Relaxed structures: V5Tl

In V5Tl, a fraction x of the V atoms was replaced by Nb. Every composition used one cell of 6 atoms with 5 of these sites, and the atoms and the lattice relaxed.

Nb2V3Tl (Amm2), relaxed in PBEsol:
{"group": "Amm2", "cell": {"a": 3.243, "b": 4.641, "c": 12.797}, "sites": [["Nb", "2a", 0, 0, 0.001], ["Nb", "2a", 0, 0, 0.6842], ["Tl", "2b", 0.5, 0, 0.4923], ["V", "2a", 0, 0, 0.3139], ["V", "2b", 0.5, 0, 0.171], ["V", "2b", 0.5, 0, 0.8376]]}

Nb2V3Tl (Amm2), relaxed in HSE06:
{"group": "Amm2", "cell": {"a": 3.262, "b": 4.671, "c": 12.826}, "sites": [["Nb", "2a", 0, 0, 0.0002], ["Nb", "2a", 0, 0, 0.6858], ["Tl", "2b", 0.5, 0, 0.4929], ["V", "2a", 0, 0, 0.3121], ["V", "2b", 0.5, 0, 0.1718], ["V", "2b", 0.5, 0, 0.8371]]}

Nb2V3Tl (Amm2), relaxed in HISS+SOC:
{"group": "Amm2", "cell": {"a": 3.273, "b": 4.65, "c": 12.72}, "sites": [["Nb", "2a", 0, 0, 0.0002], ["Nb", "2a", 0, 0, 0.6857], ["Tl", "2b", 0.5, 0, 0.4929], ["V", "2a", 0, 0, 0.312], ["V", "2b", 0.5, 0, 0.1717], ["V", "2b", 0.5, 0, 0.8375]]}

Nb3V2Tl (Cmmm), relaxed in PBEsol:
{"group": "Cmmm", "cell": {"a": 4.668, "b": 13.086, "c": 3.299}, "sites": [["Nb", "2a", 0, 0, 0], ["Nb", "4i", 0, 0.3173, 0], ["Tl", "2c", 0, 0.5, 0.5], ["V", "4j", 0, 0.1637, 0.5]]}

Nb3V2Tl (Cmmm), relaxed in HSE06:
{"group": "Cmmm", "cell": {"a": 4.741, "b": 13.106, "c": 3.303}, "sites": [["Nb", "2a", 0, 0, 0], ["Nb", "4i", 0, 0.3153, 0], ["Tl", "2c", 0, 0.5, 0.5], ["V", "4j", 0, 0.1643, 0.5]]}

Nb3V2Tl (Cmmm), relaxed in HISS+SOC:
{"group": "Cmmm", "cell": {"a": 4.738, "b": 13.035, "c": 3.306}, "sites": [["Nb", "2a", 0, 0, 0], ["Nb", "4i", 0, 0.3153, 0], ["Tl", "2c", 0, 0.5, 0.5], ["V", "4j", 0, 0.1641, 0.5]]}

Nb4VTl (Amm2), relaxed in PBEsol:
{"group": "Amm2", "cell": {"a": 3.389, "b": 4.63, "c": 13.348}, "sites": [["Nb", "2a", 0, 0, 0.3238], ["Nb", "2a", 0, 0, 0.6826], ["Nb", "2a", 0, 0, 0.9919], ["Nb", "2b", 0.5, 0, 0.1627], ["Tl", "2b", 0.5, 0, 0.5022], ["V", "2b", 0.5, 0, 0.8368]]}

Nb4VTl (Amm2), relaxed in HSE06:
{"group": "Amm2", "cell": {"a": 3.372, "b": 4.752, "c": 13.343}, "sites": [["Nb", "2a", 0, 0, 0.321], ["Nb", "2a", 0, 0, 0.6863], ["Nb", "2a", 0, 0, 0.991], ["Nb", "2b", 0.5, 0, 0.163], ["Tl", "2b", 0.5, 0, 0.5025], ["V", "2b", 0.5, 0, 0.8363]]}

Nb4VTl (Amm2), relaxed in HISS+SOC:
{"group": "Amm2", "cell": {"a": 3.38, "b": 4.747, "c": 13.262}, "sites": [["Nb", "2a", 0, 0, 0.3213], ["Nb", "2a", 0, 0, 0.6862], ["Nb", "2a", 0, 0, 0.9909], ["Nb", "2b", 0.5, 0, 0.163], ["Tl", "2b", 0.5, 0, 0.5024], ["V", "2b", 0.5, 0, 0.8362]]}

Nb5Tl (Cmmm), relaxed in PBEsol:
{"group": "Cmmm", "cell": {"a": 4.64, "b": 13.61, "c": 3.444}, "sites": [["Nb", "2a", 0, 0, 0], ["Nb", "4i", 0, 0.3225, 0], ["Nb", "4j", 0, 0.1622, 0.5], ["Tl", "2c", 0, 0.5, 0.5]]}

Nb5Tl (Cmmm), relaxed in HSE06:
{"group": "Cmmm", "cell": {"a": 4.683, "b": 13.603, "c": 3.471}, "sites": [["Nb", "2a", 0, 0, 0], ["Nb", "4i", 0, 0.3214, 0], ["Nb", "4j", 0, 0.1616, 0.5], ["Tl", "2c", 0, 0.5, 0.5]]}

Nb5Tl (Cmmm), relaxed in HISS+SOC:
{"group": "Cmmm", "cell": {"a": 4.673, "b": 13.549, "c": 3.476}, "sites": [["Nb", "2a", 0, 0, 0], ["Nb", "4i", 0, 0.3221, 0], ["Nb", "4j", 0, 0.1614, 0.5], ["Tl", "2c", 0, 0.5, 0.5]]}
